Relaxed structures: Hg2Ge2P3As

In Hg2Ge2P3As, every As atom was replaced by Sb or Bi. Each began in the structure of Hg2Ge2P3As, and the atoms and the lattice relaxed within its symmetry.

Hg2Ge2P3As (C2), relaxed in PBEsol (our DFT code):
{"group": "C2", "cell": {"a": 12.414, "b": 5.734, "c": 5.766, "beta": 117.21}, "sites": [["As", "2a", 0, 0.7205, 0], ["Ge", "4c", 0.1262, 0.4852, 0.3798], ["Hg", "4c", 0.1305, 0.9995, 0.8673], ["P", "2b", 0, 0.2667, 0.5], ["P", "4c", 0.2491, 0.2358, 0.2783]]}

Hg2Ge2P3As (C2), relaxed in PBEsol+D3(BJ) (GPAW):
{"group": "C2", "cell": {"a": 12.314, "b": 5.697, "c": 5.732, "beta": 117.29}, "sites": [["As", "2a", 0, 0.7211, 0], ["Ge", "4c", 0.1261, 0.4855, 0.3792], ["Hg", "4c", 0.1306, 0.9991, 0.8668], ["P", "2b", 0, 0.2677, 0.5], ["P", "4c", 0.2488, 0.2352, 0.2786]]}

Hg2Ge2P3As (C2), relaxed in mBEEF (VASP):
{"group": "C2", "cell": {"a": 12.454, "b": 5.715, "c": 5.761, "beta": 117.09}, "sites": [["As", "2a", 0, 0.7212, 0], ["Ge", "4c", 0.1269, 0.4862, 0.3761], ["Hg", "4c", 0.1284, 0.997, 0.8633], ["P", "2b", 0, 0.2732, 0.5], ["P", "4c", 0.2489, 0.2337, 0.28]]}

Hg2Ge2P3As (C2), relaxed in HSEsol (our DFT code):
{"group": "C2", "cell": {"a": 12.326, "b": 5.691, "c": 5.721, "beta": 117.16}, "sites": [["As", "2a", 0, 0.7167, 0], ["Ge", "4c", 0.1263, 0.4854, 0.3799], ["Hg", "4c", 0.1299, 0.9996, 0.8687], ["P", "2b", 0, 0.2688, 0.5], ["P", "4c", 0.2495, 0.2363, 0.281]]}

Hg2Ge2P3As (C2), relaxed in LDA (CP2K):
{"group": "C2", "cell": {"a": 12.302, "b": 5.681, "c": 5.715, "beta": 117.22}, "sites": [["As", "2a", 0, 0.72, 0], ["Ge", "4c", 0.1262, 0.4855, 0.3794], ["Hg", "4c", 0.1302, 0.9988, 0.8672], ["P", "2b", 0, 0.2682, 0.5], ["P", "4c", 0.249, 0.2357, 0.2792]]}

Hg2Ge2P3Sb (C2), relaxed in PBEsol (our DFT code):
{"group": "C2", "cell": {"a": 12.592, "b": 5.824, "c": 5.884, "beta": 116.68}, "sites": [["Ge", "4c", 0.1304, 0.4745, 0.395], ["Hg", "4c", 0.1349, 0.0121, 0.8627], ["P", "2b", 0, 0.262, 0.5], ["P", "4c", 0.2495, 0.2344, 0.2781], ["Sb", "2a", 0, 0.7242, 0]]}

Hg2Ge2P3Sb (C2), relaxed in mBEEF (VASP):
{"group": "C2", "cell": {"a": 12.614, "b": 5.843, "c": 5.923, "beta": 116.74}, "sites": [["Ge", "4c", 0.1332, 0.4764, 0.3974], ["Hg", "4c", 0.1291, 0.007, 0.8585], ["P", "2b", 0, 0.2698, 0.5], ["P", "4c", 0.2488, 0.2352, 0.2785], ["Sb", "2a", 0, 0.7211, 0]]}

Hg2Ge2P3Sb (C2), relaxed in HSEsol (our DFT code):
{"group": "C2", "cell": {"a": 12.497, "b": 5.774, "c": 5.843, "beta": 116.49}, "sites": [["Ge", "4c", 0.1305, 0.4752, 0.3948], ["Hg", "4c", 0.1337, 0.0126, 0.8643], ["P", "2b", 0, 0.2636, 0.5], ["P", "4c", 0.2499, 0.7344, 0.7192], ["Sb", "2a", 0, 0.7202, 0]]}

Hg2Ge2P3Sb (C2), relaxed in HSE06 (our DFT code):
{"group": "C2", "cell": {"a": 12.604, "b": 5.837, "c": 5.91, "beta": 116.57}, "sites": [["Ge", "4c", 0.1308, 0.4754, 0.3949], ["Hg", "4c", 0.1331, 0.0122, 0.8632], ["P", "2b", 0, 0.2656, 0.5], ["P", "4c", 0.2499, 0.2341, 0.2819], ["Sb", "2a", 0, 0.7192, 0]]}

Hg2Ge2P3Sb (C2), relaxed in LDA (CP2K):
{"group": "C2", "cell": {"a": 12.478, "b": 5.771, "c": 5.83, "beta": 116.67}, "sites": [["Ge", "4c", 0.1303, 0.4748, 0.3947], ["Hg", "4c", 0.1347, 0.0117, 0.8633], ["P", "2b", 0, 0.2632, 0.5], ["P", "4c", 0.2496, 0.2346, 0.2791], ["Sb", "2a", 0, 0.7229, 0]]}

Hg2Ge2P3Bi (C2), relaxed in PBEsol+D3(BJ) (GPAW):
{"group": "C2", "cell": {"a": 12.586, "b": 5.782, "c": 5.93, "beta": 117.03}, "sites": [["Bi", "2a", 0, 0.7453, 0], ["Ge", "4c", 0.1293, 0.4732, 0.3899], ["Hg", "4c", 0.1429, 0.0137, 0.8451], ["P", "2b", 0, 0.2663, 0.5], ["P", "4c", 0.2445, 0.2213, 0.2768]]}

Hg2Ge2P3Bi (C2), relaxed in r2SCAN (our DFT code):
{"group": "C2", "cell": {"a": 12.72, "b": 5.881, "c": 6.021, "beta": 116.98}, "sites": [["Bi", "2a", 0, 0.7384, 0], ["Ge", "4c", 0.1303, 0.473, 0.3932], ["Hg", "4c", 0.1405, 0.0131, 0.8452], ["P", "2b", 0, 0.2687, 0.5], ["P", "4c", 0.2452, 0.2244, 0.2798]]}

Hg2Ge2P3Bi (C2), relaxed in mBEEF (VASP):
{"group": "C2", "cell": {"a": 12.718, "b": 5.86, "c": 6.015, "beta": 116.71}, "sites": [["Bi", "2a", 0, 0.7332, 0], ["Ge", "4c", 0.1321, 0.4746, 0.3973], ["Hg", "4c", 0.1356, 0.0099, 0.8469], ["P", "2b", 0, 0.2693, 0.5], ["P", "4c", 0.2458, 0.2284, 0.2785]]}

Hg2Ge2P3Bi (C2), relaxed in HSEsol (our DFT code):
{"group": "C2", "cell": {"a": 12.631, "b": 5.782, "c": 5.923, "beta": 116.53}, "sites": [["Bi", "2a", 0, 0.7358, 0], ["Ge", "4c", 0.13, 0.4715, 0.3927], ["Hg", "4c", 0.1409, 0.0176, 0.8533], ["P", "2b", 0, 0.2635, 0.5], ["P", "4c", 0.2477, 0.2253, 0.2806]]}

Hg2Ge2P3Bi (C2), relaxed in HSE06 (our DFT code):
{"group": "C2", "cell": {"a": 12.75, "b": 5.841, "c": 5.999, "beta": 116.63}, "sites": [["Bi", "2a", 0, 0.7357, 0], ["Ge", "4c", 0.1303, 0.4724, 0.3929], ["Hg", "4c", 0.1403, 0.0161, 0.8502], ["P", "2b", 0, 0.2662, 0.5], ["P", "4c", 0.2468, 0.2247, 0.281]]}

Hg2Ge2P3Bi (C2), relaxed in LDA (CP2K):
{"group": "C2", "cell": {"a": 12.566, "b": 5.79, "c": 5.901, "beta": 116.69}, "sites": [["Bi", "2a", 0, 0.7351, 0], ["Ge", "4c", 0.1298, 0.4711, 0.3939], ["Hg", "4c", 0.1412, 0.0168, 0.8546], ["P", "2b", 0, 0.2625, 0.5], ["P", "4c", 0.2476, 0.2273, 0.2794]]}

Hg2Ge2P3Sb (C2), held on the lattice of Hg2Ge2P3As, relaxed in PBEsol (our DFT code):
{"group": "C2", "cell": {"a": 12.414, "b": 5.734, "c": 5.766, "beta": 117.21}, "sites": [["Ge", "4c", 0.1301, 0.4746, 0.3931], ["Hg", "4c", 0.1363, 0.0096, 0.8579], ["P", "2b", 0, 0.2653, 0.5], ["P", "4c", 0.2481, 0.2322, 0.2769], ["Sb", "2a", 0, 0.73, 0]]}

Hg2Ge2P3Sb (C2), held on the lattice of Hg2Ge2P3As, relaxed in r2SCAN (our DFT code):
{"group": "C2", "cell": {"a": 12.422, "b": 5.771, "c": 5.802, "beta": 117.37}, "sites": [["Ge", "4c", 0.1304, 0.4749, 0.3938], ["Hg", "4c", 0.1353, 0.0091, 0.8587], ["P", "2b", 0, 0.2682, 0.5], ["P", "4c", 0.2483, 0.233, 0.2801], ["Sb", "2a", 0, 0.726, 0]]}

Hg2Ge2P3Sb (C2), held on the lattice of Hg2Ge2P3As, relaxed in mBEEF (VASP):
{"group": "C2", "cell": {"a": 12.456, "b": 5.715, "c": 5.761, "beta": 117.09}, "sites": [["Ge", "4c", 0.129, 0.4772, 0.3921], ["Hg", "4c", 0.1346, 0.0047, 0.859], ["P", "2b", 0, 0.2675, 0.5], ["P", "4c", 0.2476, 0.2332, 0.2796], ["Sb", "2a", 0, 0.7306, 0]]}

Hg2Ge2P3Sb (C2), held on the lattice of Hg2Ge2P3As, relaxed in HSEsol (our DFT code):
{"group": "C2", "cell": {"a": 12.325, "b": 5.693, "c": 5.721, "beta": 117.15}, "sites": [["Ge", "4c", 0.1303, 0.4751, 0.3938], ["Hg", "4c", 0.1351, 0.0096, 0.8607], ["P", "2b", 0, 0.2662, 0.5], ["P", "4c", 0.2488, 0.2335, 0.2794], ["Sb", "2a", 0, 0.7255, 0]]}

Hg2Ge2P3Sb (C2), held on the lattice of Hg2Ge2P3As, relaxed in HSE06 (our DFT code):
{"group": "C2", "cell": {"a": 12.429, "b": 5.751, "c": 5.782, "beta": 117.21}, "sites": [["Ge", "4c", 0.1304, 0.4753, 0.3935], ["Hg", "4c", 0.1347, 0.0095, 0.8599], ["P", "2b", 0, 0.2678, 0.5], ["P", "4c", 0.2487, 0.2331, 0.2804], ["Sb", "2a", 0, 0.7247, 0]]}

Hg2Ge2P3Sb (C2), held on the lattice of Hg2Ge2P3As, relaxed in LDA (CP2K):
{"group": "C2", "cell": {"a": 12.302, "b": 5.681, "c": 5.715, "beta": 117.22}, "sites": [["Ge", "4c", 0.13, 0.4747, 0.3931], ["Hg", "4c", 0.1359, 0.0096, 0.8597], ["P", "2b", 0, 0.2664, 0.5], ["P", "4c", 0.2485, 0.2329, 0.2786], ["Sb", "2a", 0, 0.7275, 0]]}
